Relaxed structures: Mg2RhAu

One point defect at a time was put into Mg2RhAu: Rh-on-Mg antisite; Au vacancy; Rh-on-Au antisite. The perfect cell has 32 atoms. Its lattice was held, and the atoms relaxed.

Mg2RhAu (Fm-3m), relaxed in r2SCAN:
{"group": "Fm-3m", "cell": {"a": 6.324}, "sites": [["Au", "4b", 0, 0, 0.5], ["Mg", "8c", 0.25, 0.25, 0.25], ["Rh", "4a", 0, 0, 0]]}

Mg2RhAu (Fm-3m), relaxed in PBEsol:
{"group": "Fm-3m", "cell": {"a": 6.306}, "sites": [["Au", "4b", 0, 0, 0.5], ["Mg", "8c", 0.25, 0.25, 0.25], ["Rh", "4a", 0, 0, 0]]}

A neutral Rh-on-Mg antisite in Mg2RhAu (Fm-3m), 32-atom cell, relaxed in r2SCAN:
{"group": "F-43m", "cell": {"a": 12.648}, "sites": [["Au", "16e", 0.1249, 0.1249, 0.3751], ["Au", "16e", 0.1264, 0.1264, 0.8736], ["Mg", "4b", 0, 0, 0.5], ["Mg", "4c", 0.25, 0.25, 0.25], ["Mg", "4d", 0.25, 0.25, 0.75], ["Mg", "24f", 0, 0, 0.2461], ["Mg", "24g", 0.0003, 0.25, 0.25], ["Rh", "4a", 0, 0, 0], ["Rh", "16e", 0.1241, 0.1241, 0.6241], ["Rh", "16e", 0.1243, 0.1243, 0.1243]]}

A neutral Rh-on-Mg antisite in Mg2RhAu (Fm-3m), 32-atom cell, relaxed in PBEsol:
{"group": "F-43m", "cell": {"a": 12.611}, "sites": [["Au", "16e", 0.1249, 0.1249, 0.3751], ["Au", "16e", 0.126, 0.126, 0.874], ["Mg", "4b", 0, 0, 0.5], ["Mg", "4c", 0.25, 0.25, 0.25], ["Mg", "4d", 0.25, 0.25, 0.75], ["Mg", "24f", 0, 0, 0.2464], ["Mg", "24g", 0.0001, 0.25, 0.25], ["Rh", "4a", 0, 0, 0], ["Rh", "16e", 0.124, 0.124, 0.124], ["Rh", "16e", 0.1241, 0.1241, 0.6241]]}

A neutral Au vacancy in Mg2RhAu (Fm-3m), 32-atom cell, relaxed in r2SCAN:
{"group": "Fm-3m", "cell": {"a": 12.648}, "sites": [["Au", "4a", 0, 0, 0], ["Au", "24d", 0, 0.25, 0.25], ["Mg", "32f", 0.1203, 0.1203, 0.3797], ["Mg", "32f", 0.1261, 0.1261, 0.1261], ["Rh", "8c", 0.25, 0.25, 0.25], ["Rh", "24e", 0, 0, 0.2453]]}

A neutral Au vacancy in Mg2RhAu (Fm-3m), 32-atom cell, relaxed in PBEsol:
{"group": "Fm-3m", "cell": {"a": 12.611}, "sites": [["Au", "4a", 0, 0, 0], ["Au", "24d", 0, 0.25, 0.25], ["Mg", "32f", 0.1201, 0.1201, 0.3799], ["Mg", "32f", 0.1261, 0.1261, 0.1261], ["Rh", "8c", 0.25, 0.25, 0.25], ["Rh", "24e", 0, 0, 0.2447]]}

A neutral Rh-on-Au antisite in Mg2RhAu (Fm-3m), 32-atom cell, relaxed in r2SCAN:
{"group": "Fm-3m", "cell": {"a": 12.648}, "sites": [["Au", "4a", 0, 0, 0], ["Au", "24d", 0, 0.25, 0.25], ["Mg", "32f", 0.1219, 0.1219, 0.3781], ["Mg", "32f", 0.1254, 0.1254, 0.1254], ["Rh", "4b", 0, 0, 0.5], ["Rh", "8c", 0.25, 0.25, 0.25], ["Rh", "24e", 0, 0, 0.248]]}

A neutral Rh-on-Au antisite in Mg2RhAu (Fm-3m), 32-atom cell, relaxed in PBEsol:
{"group": "Fm-3m", "cell": {"a": 12.611}, "sites": [["Au", "4a", 0, 0, 0], ["Au", "24d", 0, 0.25, 0.25], ["Mg", "32f", 0.122, 0.122, 0.378], ["Mg", "32f", 0.1254, 0.1254, 0.1254], ["Rh", "4b", 0, 0, 0.5], ["Rh", "8c", 0.25, 0.25, 0.25], ["Rh", "24e", 0, 0, 0.2479]]}
